RuNiSi2 (Cm)

The starting structure is a calculated one from the Alexandria database (agm003183660).

Method
Our DFT code relaxed the cell in r2SCAN, with our DFT code's soft PAW datasets, plane waves to 500 eV, Gaussian smearing of 0.1 eV. A copy was also relaxed with PBEsol (our DFT code).

Computing times, on virtual CPUs of a shared AMD EPYC server
Method | k-points | One run
r2SCAN (our DFT code) | 15×15×10 | 2.5 min on 1 CPU
r2SCAN (VASP) | 15×15×10 | not given
PBEsol (our DFT code) | 15×15×10 | 96 s on 1 CPU
MVS (VASP) | 15×15×10 | not given
r2SCAN (our DFT code, second run) | 15×15×10 | 74 s on 1 CPU
HSE06 (our DFT code) | 12×12×8 | 58 s on 6 CPUs
RPA@r2SCAN (VASP) | n/a | not given
One run is the wall time to compute the 4-atom cell from scratch, at fixed geometry with those k-points, plus any analysis of its bands, orbitals and charges, which differs between methods. The RPA's time for a cell covers about twenty starts of its program, on the primitive cell and several k-meshes, which count as one run.

The properties listed below are for a state with no moment on Ni. The plasma energy is the unscreened one, from the bands' slopes on the Fermi surface, which was sampled on a fine grid of its own, and not on the k-mesh. It is not the plasmon's energy, which is shifted by transitions between bands. Among metals that have been measured, Drude fits to optical data mostly come within 10% of such values for simple and noble metals. They are up to about 40% lower for transition metals and their compounds, and lower still for strongly correlated ones. The mean over directions is a root mean square. The product ρλ of resistivity and mean free path follows from the Fermi surface alone, which was sampled on a fine grid of its own, and not on the k-mesh. It assumes one mean free path λ for all electrons, and gives neither ρ nor λ by itself. The smaller it is, the less resistivity a thin film's or wire's surfaces add. As a guide to real films it is rough: among metals that have been measured, fits to resistivity against thickness match it for some, and are larger for most, at times tenfold. The mean over directions is a harmonic one.

Structure
The crystal is monoclinic (Cm). Its primitive cell in extended XYZ format, in Å:
4
Lattice="4.1716 -1.4624 -0.0041 4.1716 1.4624 -0.0041 -1.0777 0 3.9283" pbc="T T T"
Si 3.67 0 2.059
Si 1.245 0 3.475
Ni 7.265 0 3.919
Ru 6.008 0 1.542

Properties
Formation energy (eV/atom): r2SCAN gives −0.508, PBEsol gives −0.607
Volume per atom (Å³): r2SCAN gives 11.98, PBEsol gives 11.94
Drude plasma energy (mean over directions), in eV: r2SCAN gives 2.88, PBEsol gives 2.88
Resistivity times mean free path, ρλ (mean over directions), in 10⁻¹⁶ Ω m²: r2SCAN gives 25.2, PBEsol gives 24.2

It has no band gap in r2SCAN, and the states at the Fermi level are mainly Ru d and Ni d. It has none in HSE06 either.

Stability
At 0 K, PBEsol finds no imaginary vibration in a supercell of 300 atoms. The RPA's numerical error is about 5 meV per atom in a crystal with a clear gap and 15 in one without, or at times three times that, so it doesn't resolve smaller differences. Its formation energies count from magnetic elements whose own energies can be 0.1 to 0.2 eV per atom off. In RPA@r2SCAN (VASP), at the r2SCAN geometry, this crystal's formation energy from the elements is −0.433 eV/atom.